Relaxed structures: S

Hydrostatic pressure was applied to S. The atoms and the lattice relaxed at each pressure.

S (Cmme), relaxed in LDA (Quantum ESPRESSO) (doubtful: it relaxed to a cell whose proportions differ from the given one's by over 8%):
{"group": "Cmme", "cell": {"a": 3.797, "b": 9.211, "c": 4.928}, "sites": [["S", "8m", 0, 0.1478, 0.1931]]}

S (Cmme), at 0.5 GPa, relaxed in HSE06+D3 (VASP):
{"group": "Cmme", "cell": {"a": 3.832, "b": 9.842, "c": 5.212}, "sites": [["S", "8m", 0, 0.1555, 0.8189]]}

S (Cmme), at 0.5 GPa, relaxed in rVV10 (VASP):
{"group": "Cmme", "cell": {"a": 3.96, "b": 9.583, "c": 4.997}, "sites": [["S", "8m", 0, 0.1509, 0.8017]]}

S (Cmme), at 0.5 GPa, relaxed in r2SCAN+D3(BJ) (our DFT code):
{"group": "Cmme", "cell": {"a": 3.849, "b": 9.598, "c": 5.075}, "sites": [["S", "8m", 0, 0.1521, 0.1913]]}

S (Cmme), at 0.5 GPa, relaxed in LDA (Quantum ESPRESSO):
{"group": "Cmme", "cell": {"a": 3.785, "b": 9.136, "c": 4.864}, "sites": [["S", "8m", 0, 0.147, 0.8044]]}

S (Cmme), at 1 GPa, relaxed in HSE06+D3 (VASP):
{"group": "Cmme", "cell": {"a": 3.816, "b": 9.668, "c": 5.111}, "sites": [["S", "8m", 0, 0.1539, 0.1846]]}

S (Cmme), at 1 GPa, relaxed in rVV10 (VASP):
{"group": "Cmme", "cell": {"a": 3.945, "b": 9.497, "c": 4.945}, "sites": [["S", "8m", 0, 0.1501, 0.2003]]}

S (Cmme), at 1 GPa, relaxed in r2SCAN+D3(BJ) (our DFT code):
{"group": "Cmme", "cell": {"a": 3.835, "b": 9.502, "c": 5.009}, "sites": [["S", "8m", 0, 0.1512, 0.8063]]}

S (Cmme), at 1 GPa, relaxed in LDA (Quantum ESPRESSO):
{"group": "Cmme", "cell": {"a": 3.774, "b": 9.073, "c": 4.812}, "sites": [["S", "8m", 0, 0.1464, 0.1977]]}

S (Cmme), at 1.5 GPa, relaxed in HSE06+D3 (VASP):
{"group": "Cmme", "cell": {"a": 3.802, "b": 9.536, "c": 5.029}, "sites": [["S", "8m", 0, 0.1526, 0.1875]]}

S (Cmme), at 1.5 GPa, relaxed in rVV10 (VASP):
{"group": "Cmme", "cell": {"a": 3.932, "b": 9.425, "c": 4.899}, "sites": [["S", "8m", 0, 0.1493, 0.7979]]}

S (Cmme), at 1.5 GPa, relaxed in r2SCAN+D3(BJ) (our DFT code):
{"group": "Cmme", "cell": {"a": 3.822, "b": 9.422, "c": 4.956}, "sites": [["S", "8m", 0, 0.1504, 0.8043]]}

S (Cmme), at 1.5 GPa, relaxed in LDA (Quantum ESPRESSO):
{"group": "Cmme", "cell": {"a": 3.764, "b": 9.017, "c": 4.77}, "sites": [["S", "8m", 0, 0.1458, 0.1993]]}

S (Cmme), at 2 GPa, relaxed in HSE06+D3 (VASP):
{"group": "Cmme", "cell": {"a": 3.79, "b": 9.434, "c": 4.967}, "sites": [["S", "8m", 0, 0.1516, 0.1897]]}

S (Cmme), at 2 GPa, relaxed in rVV10 (VASP):
{"group": "Cmme", "cell": {"a": 3.918, "b": 9.361, "c": 4.859}, "sites": [["S", "8m", 0, 0.1487, 0.7964]]}

S (Cmme), at 2 GPa, relaxed in r2SCAN+D3(BJ) (our DFT code):
{"group": "Cmme", "cell": {"a": 3.809, "b": 9.353, "c": 4.911}, "sites": [["S", "8m", 0, 0.1497, 0.1974]]}

S (Cmme), at 2 GPa, relaxed in LDA (Quantum ESPRESSO):
{"group": "Cmme", "cell": {"a": 3.753, "b": 8.968, "c": 4.733}, "sites": [["S", "8m", 0, 0.1452, 0.2008]]}
